Relaxed structures: Co

The amount of Ag in strained Co was varied, by putting it in place of one Co atom in cells of 36, 24 and 16 atoms. In each cell the atoms and the lattice normal to the strained plane relaxed.

Co (P63/mmc), under -1.2% of biaxial strain in the (0001) plane, spin-polarized, relaxed in PBEsol (VASP):
{"group": "P6_3/mmc", "cell": {"a": 2.425, "c": 3.987}, "sites": [["Co", "2c", "1/3", "2/3", 0.25]]}

Ag substituting for Co in Co (P63/mmc), under -1.2% of biaxial strain in the (0001) plane, 2.78% Ag, spin-polarized, relaxed in PBEsol (VASP):
{"group": "P-6m2", "cell": {"a": 7.275, "c": 8.052}, "sites": [["Ag", "1a", 0, 0, 0], ["Co", "1b", 0, 0, 0.5], ["Co", "1c", "1/3", "2/3", 0], ["Co", "1d", "1/3", "2/3", 0.5], ["Co", "1e", "2/3", "1/3", 0], ["Co", "1f", "2/3", "1/3", 0.5], ["Co", "6l", 0.0014, 0.3413, 0], ["Co", "6m", 0.3346, 0.0007, 0.5], ["Co", "6n", 0.1117, 0.5558, 0.2512], ["Co", "6n", 0.1137, 0.2274, 0.2577], ["Co", "6n", 0.4447, 0.2223, 0.2489]]}

Ag substituting for Co in Co (P63/mmc), under -1.2% of biaxial strain in the (0001) plane, 4.17% Ag, spin-polarized, relaxed in PBEsol (VASP):
{"group": "R32", "cell": {"a": 8.4, "c": 12.139}, "sites": [["Ag", "3a", 0, 0, 0], ["Co", "6c", 0, 0, 0.3353], ["Co", "9d", 0, 0.5013, 0], ["Co", "9e", 0, 0.166, 0.5], ["Co", "9e", 0, 0.6662, 0.5], ["Co", "18f", 0.0006, 0.1699, 0.1719], ["Co", "18f", 0.0078, 0.5029, 0.3329]]}

Ag substituting for Co in Co (P63/mmc), under -1.2% of biaxial strain in the (0001) plane, 6.25% Ag, spin-polarized, relaxed in PBEsol (VASP):
{"group": "Fmm2", "cell": {"a": 8.147, "b": 9.7, "c": 8.4}, "sites": [["Ag", "4a", 0, 0, 0.9581], ["Co", "4a", 0, 0, 0.4582], ["Co", "8b", 0.25, 0.25, 0.293], ["Co", "8c", 0, 0.1268, 0.7025], ["Co", "8c", 0, 0.1293, 0.2134], ["Co", "8c", 0, 0.2452, 0.4588], ["Co", "8d", 0.2407, 0, 0.2877], ["Co", "16e", 0.2432, 0.1274, 0.5432]]}
